Relaxed structures: Be2MnCo

One point defect at a time was put into Be2MnCo: Mn-on-Be antisite; Mn vacancy. The perfect cell has 32 atoms. Its lattice was held, and the atoms relaxed.

Be2MnCo (Fm-3m), spin-polarized, relaxed in PBEsol (VASP):
{"group": "Fm-3m", "cell": {"a": 5.248}, "sites": [["Be", "8c", 0.25, 0.25, 0.25], ["Co", "4b", 0, 0, 0.5], ["Mn", "4a", 0, 0, 0]]}

A neutral Mn-on-Be antisite in Be2MnCo (Fm-3m), 32-atom cell, spin-polarized, relaxed in PBEsol (VASP) (doubtful):
{"group": "F-43m", "cell": {"a": 10.496}, "sites": [["Be", "4b", 0, 0, 0.5], ["Be", "4c", 0.25, 0.25, 0.25], ["Be", "4d", 0.25, 0.25, 0.75], ["Be", "24f", 0, 0, 0.247], ["Be", "24g", 0.0007, 0.25, 0.75], ["Co", "16e", 0.1252, 0.1252, 0.3748], ["Co", "16e", 0.1282, 0.1282, 0.8718], ["Mn", "4a", 0, 0, 0], ["Mn", "16e", 0.1246, 0.1246, 0.6246], ["Mn", "16e", 0.1279, 0.1279, 0.1279]]}

A neutral Mn vacancy in Be2MnCo (Fm-3m), 32-atom cell, spin-polarized, relaxed in PBEsol (VASP):
{"group": "Fm-3m", "cell": {"a": 10.496}, "sites": [["Be", "32f", 0.1148, 0.1148, 0.1148], ["Be", "32f", 0.1258, 0.1258, 0.3742], ["Co", "8c", 0.25, 0.25, 0.25], ["Co", "24e", 0, 0, 0.2564], ["Mn", "4b", 0, 0, 0.5], ["Mn", "24d", 0, 0.25, 0.25]]}
